Relaxed structures: MgCd2ZnS4

One point defect at a time was put into MgCd2ZnS4: Zn-on-Mg antisite; Zn-on-Cd antisite (site 2 of 2). The perfect cell has 32 atoms. Its lattice was held, and the atoms relaxed.

MgCd2ZnS4 (I-4), relaxed in r2SCAN (VASP):
{"group": "I-4", "cell": {"a": 5.708, "c": 11.341}, "sites": [["Cd", "2b", 0, 0, 0.5], ["Cd", "2c", 0, 0.5, 0.25], ["Mg", "2d", 0, 0.5, 0.75], ["S", "8g", 0.2266, 0.2424, 0.8782], ["Zn", "2a", 0, 0, 0]]}

MgCd2ZnS4 (I-4), relaxed in N12 (VASP):
{"group": "I-4", "cell": {"a": 5.654, "c": 11.259}, "sites": [["Cd", "2b", 0, 0, 0.5], ["Cd", "2c", 0, 0.5, 0.25], ["Mg", "2d", 0, 0.5, 0.75], ["S", "8g", 0.2273, 0.2432, 0.8779], ["Zn", "2a", 0, 0, 0]]}

A neutral Zn-on-Mg antisite in MgCd2ZnS4 (I-4), 32-atom cell, relaxed in r2SCAN (VASP):
{"group": "I-4", "cell": {"a": 8.073, "c": 22.683}, "sites": [["Cd", "4e", 0, 0, 0.2479], ["Cd", "4f", 0, 0.5, 0.0001], ["Cd", "8g", 0.2477, 0.7521, 0.6241], ["Mg", "2a", 0, 0, 0], ["Mg", "2c", 0, 0.5, 0.25], ["Mg", "2d", 0, 0.5, 0.75], ["S", "8g", 0.0152, 0.765, 0.4385], ["S", "8g", 0.0153, 0.7576, 0.9359], ["S", "8g", 0.0155, 0.2562, 0.6864], ["S", "8g", 0.0158, 0.2602, 0.1844], ["Zn", "2b", 0, 0, 0.5], ["Zn", "8g", 0.2472, 0.2481, 0.6239]]}

A neutral Zn-on-Mg antisite in MgCd2ZnS4 (I-4), 32-atom cell, relaxed in PBEsol (Quantum ESPRESSO):
{"group": "I-4", "cell": {"a": 8.014, "c": 22.603}, "sites": [["Cd", "4e", 0, 0, 0.2477], ["Cd", "4f", 0, 0.5, 0.0002], ["Cd", "8g", 0.2477, 0.7522, 0.6241], ["Mg", "2a", 0, 0, 0], ["Mg", "2c", 0, 0.5, 0.25], ["Mg", "2d", 0, 0.5, 0.75], ["S", "8g", 0.0146, 0.7644, 0.4385], ["S", "8g", 0.0148, 0.2543, 0.6862], ["S", "8g", 0.0149, 0.756, 0.9356], ["S", "8g", 0.0155, 0.2589, 0.184], ["Zn", "2b", 0, 0, 0.5], ["Zn", "8g", 0.2467, 0.2477, 0.6239]]}

A neutral Zn-on-Mg antisite in MgCd2ZnS4 (I-4), 32-atom cell, relaxed in N12 (VASP):
{"group": "I-4", "cell": {"a": 7.996, "c": 22.518}, "sites": [["Cd", "4e", 0, 0, 0.2485], ["Cd", "4f", 0, 0.5, 0.5001], ["Cd", "8g", 0.248, 0.2485, 0.3758], ["Mg", "2a", 0, 0, 0], ["Mg", "2c", 0, 0.5, 0.25], ["Mg", "2d", 0, 0.5, 0.75], ["S", "8g", 0.0144, 0.2566, 0.6864], ["S", "8g", 0.0145, 0.7578, 0.936], ["S", "8g", 0.0146, 0.7642, 0.4384], ["S", "8g", 0.0153, 0.2598, 0.1848], ["Zn", "2b", 0, 0, 0.5], ["Zn", "8g", 0.2472, 0.2482, 0.624]]}

A neutral Zn-on-Cd antisite (site 2 of 2) in MgCd2ZnS4 (I-4), 32-atom cell, relaxed in r2SCAN (VASP):
{"group": "I-4", "cell": {"a": 8.073, "c": 22.683}, "sites": [["Cd", "2a", 0, 0, 0], ["Cd", "2b", 0, 0, 0.5], ["Cd", "2c", 0, 0.5, 0.25], ["Cd", "8g", 0.2456, 0.7467, 0.6264], ["Mg", "8g", 0.2461, 0.2531, 0.6264], ["S", "8g", 0.0076, 0.7374, 0.437], ["S", "8g", 0.0077, 0.2348, 0.1888], ["S", "8g", 0.0077, 0.2488, 0.6939], ["S", "8g", 0.0081, 0.7326, 0.9399], ["Zn", "2d", 0, 0.5, 0.75], ["Zn", "4e", 0, 0, 0.2493], ["Zn", "4f", 0, 0.5, 0.0023]]}

A neutral Zn-on-Cd antisite (site 2 of 2) in MgCd2ZnS4 (I-4), 32-atom cell, relaxed in PBEsol (Quantum ESPRESSO):
{"group": "I-4", "cell": {"a": 8.014, "c": 22.603}, "sites": [["Cd", "2b", 0, 0, 0.5], ["Cd", "2c", 0, 0.5, 0.25], ["Cd", "2d", 0, 0.5, 0.75], ["Cd", "8g", 0.2456, 0.2465, 0.8764], ["Mg", "8g", 0.2461, 0.7531, 0.8763], ["S", "8g", 0.0059, 0.2379, 0.6873], ["S", "8g", 0.0061, 0.7352, 0.4391], ["S", "8g", 0.0062, 0.749, 0.9441], ["S", "8g", 0.0065, 0.233, 0.1902], ["Zn", "2a", 0, 0, 0], ["Zn", "4e", 0, 0, 0.2525], ["Zn", "4f", 0, 0.5, 0.0004]]}

A neutral Zn-on-Cd antisite (site 2 of 2) in MgCd2ZnS4 (I-4), 32-atom cell, relaxed in N12 (VASP):
{"group": "I-4", "cell": {"a": 7.996, "c": 22.518}, "sites": [["Cd", "2b", 0, 0, 0.5], ["Cd", "2c", 0, 0.5, 0.25], ["Cd", "2d", 0, 0.5, 0.75], ["Cd", "8g", 0.2453, 0.2471, 0.8765], ["Mg", "8g", 0.2462, 0.2471, 0.1238], ["S", "8g", 0.0073, 0.7354, 0.4388], ["S", "8g", 0.0076, 0.2333, 0.1897], ["S", "8g", 0.008, 0.238, 0.6869], ["S", "8g", 0.0085, 0.7491, 0.9435], ["Zn", "2a", 0, 0, 0], ["Zn", "4e", 0, 0, 0.2524], ["Zn", "4f", 0, 0.5, 0.0005]]}
